Relaxed structures: PtPd2Ni3Si3

Films of PtPd2Ni3Si3 with (010) faces were cut to different thicknesses. Each has the bulk's composition, and bare surfaces. Indices refer to the conventional cell of the ordered crystal (Amm2). On the hexagonal axes of the simpler crystal in which Pd and Pt aren't told apart, (010) is of the type {10-10}. The in-plane lattice was held at the bulk's, and all atoms relaxed.

The (010) surface of PtPd2Ni3Si3 (Amm2), 5.3 Å film, relaxed in PBE (VASP):
9
Lattice="6.1883 0 0 0 3.5084 0 0 0 17.2585" pbc="T T F"
Pd 1.665 1.754 6.653
Si 0.021 0 6.916
Ni 3.949 0 7.318
Ni 1.66 0 8.629
Si 3.152 1.754 8.629
Pt 5.576 1.754 8.629
Ni 3.949 0 9.941
Si 0.021 0 10.342
Pd 1.665 1.754 10.606

The (010) surface of PtPd2Ni3Si3 (Amm2), 10.6 Å film, relaxed in PBE (VASP):
18
Lattice="6.1883 0 0 0 3.5084 0 0 0 22.5734" pbc="T T F"
Pd 1.635 1.754 6.648
Si 6.165 0 6.909
Ni 3.897 0 7.307
Si 3.117 1.754 8.581
Pt 5.563 1.754 8.618
Ni 1.574 0 8.678
Ni 3.92 0 9.992
Si 0.036 0 10.388
Pd 1.94 1.754 10.766
Pd 5.034 1.754 11.808
Si 3.131 0 12.185
Ni 0.826 0 12.582
Ni 4.669 0 13.895
Si 0.023 1.754 13.992
Pt 2.469 1.754 13.955
Ni 0.803 0 15.266
Si 3.071 0 15.664
Pd 4.729 1.754 15.926

The (010) surface of PtPd2Ni3Si3 (Amm2), 15.9 Å film, relaxed in PBE (VASP):
27
Lattice="6.1883 0 0 0 3.5084 0 0 0 27.8883" pbc="T T F"
Pd 1.609 1.754 6.652
Si 6.142 0 6.918
Ni 3.875 0 7.306
Si 3.097 1.754 8.584
Pt 5.539 1.754 8.624
Ni 1.557 0 8.678
Ni 3.899 0 9.995
Si 0.022 0 10.391
Pd 1.917 1.754 10.761
Pd 5.012 1.754 11.809
Si 3.13 0 12.194
Ni 0.822 0 12.585
Ni 4.665 0 13.944
Si 0.042 1.754 13.944
Pt 2.501 1.754 13.944
Ni 0.822 0 15.303
Si 3.13 0 15.694
Pd 5.012 1.754 16.079
Pd 1.917 1.754 17.127
Si 0.022 0 17.497
Ni 3.899 0 17.894
Ni 1.557 0 19.211
Si 3.097 1.754 19.305
Pt 5.539 1.754 19.265
Ni 3.875 0 20.582
Si 6.142 0 20.971
Pd 1.609 1.754 21.236

The (010) surface of PtPd2Ni3Si3 (Amm2), 21.3 Å film, relaxed in PBE (VASP):
36
Lattice="6.1883 0 0 0 3.5084 0 0 0 33.2032" pbc="T T F"
Pd 1.598 1.754 6.652
Si 6.131 0 6.917
Ni 3.864 0 7.306
Si 3.086 1.754 8.584
Pt 5.528 1.754 8.625
Ni 1.546 0 8.676
Ni 3.888 0 9.994
Si 0.012 0 10.392
Pd 1.908 1.754 10.76
Pd 4.998 1.754 11.809
Si 3.117 0 12.198
Ni 0.808 0 12.584
Ni 4.655 0 13.942
Si 0.031 1.754 13.946
Pt 2.488 1.754 13.948
Ni 0.813 0 15.303
Si 3.126 0 15.698
Pd 5.002 1.754 16.075
Pd 1.908 1.754 17.128
Si 0.032 0 17.505
Ni 3.907 0 17.901
Ni 1.561 0 19.261
Si 3.125 1.754 19.257
Pt 5.582 1.754 19.255
Ni 3.903 0 20.619
Si 0.023 0 21.005
Pd 1.904 1.754 21.394
Pd 5.002 1.754 22.443
Si 3.106 0 22.811
Ni 0.794 0 23.209
Ni 4.64 0 24.527
Pt 2.434 1.754 24.578
Si 6.18 1.754 24.619
Ni 0.77 0 25.897
Si 3.037 0 26.287
Pd 4.692 1.754 26.551
